Relaxed structures: Cu2ZnGeS4

In Cu2ZnGeS4, a fraction x of the Ge atoms was replaced by Si. Every composition used one cell of 16 atoms with 2 of these sites, and the atoms and the lattice relaxed.

Cu2ZnGeS4 (Fmm2), relaxed in r2SCAN (VASP):
{"group": "Fmm2", "cell": {"a": 7.467, "b": 7.468, "c": 10.62}, "sites": [["Cu", "8b", 0.25, 0.25, 0.2498], ["Ge", "4a", 0, 0, 0.4999], ["S", "8c", 0, 0.242, 0.6269], ["S", "8d", 0.2422, 0, 0.3731], ["Zn", "4a", 0, 0, 0.0004]]}

Cu2ZnGeS4 (Fmm2), relaxed in PBEsol (GPAW):
{"group": "Fmm2", "cell": {"a": 7.447, "b": 7.449, "c": 10.559}, "sites": [["Cu", "8b", 0.25, 0.25, 0.25], ["Ge", "4a", 0, 0, 0.5], ["S", "8c", 0, 0.2442, 0.6283], ["S", "8d", 0.2442, 0, 0.3717], ["Zn", "4a", 0, 0, 0]]}

Cu4Zn2SiGeS8 (Amm2), relaxed in PBEsol (GPAW):
{"group": "Amm2", "cell": {"a": 7.407, "b": 7.405, "c": 10.494}, "sites": [["Cu", "8f", 0.2471, 0.2492, 0.7501], ["Ge", "2b", 0.5, 0, 0.9999], ["S", "4c", 0.235, 0, 0.6234], ["S", "4c", 0.2557, 0, 0.1288], ["S", "4d", 0, 0.2358, 0.3778], ["S", "4e", 0.5, 0.2431, 0.87], ["Si", "2a", 0, 0, 0.5003], ["Zn", "2a", 0, 0, 0.0011], ["Zn", "2b", 0.5, 0, 0.4985]]}

Cu4Zn2SiGeS8 (Amm2), relaxed in HSE06 (VASP):
{"group": "Amm2", "cell": {"a": 7.451, "b": 7.451, "c": 10.655}, "sites": [["Cu", "8f", 0.2471, 0.2491, 0.75], ["Ge", "2b", 0.5, 0, 0.9998], ["S", "4c", 0.2312, 0, 0.6203], ["S", "4c", 0.2604, 0, 0.1252], ["S", "4d", 0, 0.2319, 0.3808], ["S", "4e", 0.5, 0.2389, 0.8738], ["Si", "2a", 0, 0, 0.5003], ["Zn", "2a", 0, 0, 0.0011], ["Zn", "2b", 0.5, 0, 0.4988]]}

Cu2ZnSiS4 (Fmm2), relaxed in r2SCAN (VASP):
{"group": "Fmm2", "cell": {"a": 7.386, "b": 7.389, "c": 10.483}, "sites": [["Cu", "8b", 0.25, 0.25, 0.25], ["S", "8c", 0, 0.2331, 0.6227], ["S", "8d", 0.2332, 0, 0.3773], ["Si", "4a", 0, 0, 0.5], ["Zn", "4a", 0, 0, 0.0002]]}

Cu2ZnSiS4 (Fmm2), relaxed in PBEsol (GPAW):
{"group": "Fmm2", "cell": {"a": 7.364, "b": 7.366, "c": 10.424}, "sites": [["Cu", "8b", 0.25, 0.25, 0.25], ["S", "8c", 0, 0.2351, 0.624], ["S", "8d", 0.2351, 0, 0.376], ["Si", "4a", 0, 0, 0.5], ["Zn", "4a", 0, 0, 0]]}

Cu2ZnSiS4 (Fmm2), relaxed in HSE06 (VASP):
{"group": "Fmm2", "cell": {"a": 7.424, "b": 7.425, "c": 10.611}, "sites": [["Cu", "8b", 0.25, 0.25, 0.25], ["S", "8c", 0, 0.2312, 0.6207], ["S", "8d", 0.2313, 0, 0.3792], ["Si", "4a", 0, 0, 0.5], ["Zn", "4a", 0, 0, 0.0001]]}
